Computed properties of TaNb3Ni8Cu4 (Fmm2)

TaNb3Ni8Cu4 was built from NbNi2Cu (Pmmn) by replacing 25% of the Nb by Ta in an ordered pattern.

How was it computed?
r2SCAN: meta-GGA DFT (VASP), gave the structure
PET-OMat-S: machine-learned potential, relaxed for itself

Computing times, on virtual CPUs of a shared AMD EPYC server
Method | k-points | One run
r2SCAN (VASP) | 7×7×7 | 7.3 min on 16 CPUs
PET-OMat-S | n/a | under 1 s on 1 CPU
One run is the wall time to compute the 16-atom cell from scratch, at fixed geometry with those k-points, plus any analysis of its bands, orbitals and charges, which differs between methods.

The properties listed below are for a state with no moment on Ni. The density of states is a broadened average over interpolated bands, and can be 20% or more from the value at the Fermi level itself.

Where are the atoms?
The crystal is orthorhombic (Fmm2). Its primitive cell in POSCAR format:
TaNb3Ni8Cu4
1.0
-4.3038 0 -4.418
4.3038 0 -4.418
4.3038 -5.2098 0
Ni Cu Ta Nb
8 4 1 3
Direct
0.0386 0.2896 0.2489
0.5381 0.7897 0.2485
0.4615 0.2107 0.2518
0.9625 0.7097 0.2518
0.2896 0.0386 0.7511
0.7897 0.5381 0.7515
0.7097 0.9625 0.7482
0.2107 0.4615 0.7482
0.6535 0.1535 0
0.1535 0.6535 0
0.3468 0.8458 0.5
0.8458 0.3468 0.5
0.417 0.417 0.5
0.9175 0.9175 0.5
0.5827 0.5827 0
0.0827 0.0827 0

What is known of its stability?
At 0 K, PET-OMat-S finds no imaginary vibration at the zone centre.

What does the calculation predict?
Property | r2SCAN | PET-OMat-S
Formation energy (eV/atom) | −0.179 | −0.180
Volume per atom (Å³) | 12.38 | 12.69
Bulk modulus (GPa) | n/a | 195
Density of states within 0.4 eV of E_F (states/eV per atom) | 0.58 | n/a

It has no band gap in r2SCAN, and the states at the Fermi level are mainly Ni d and Nb d.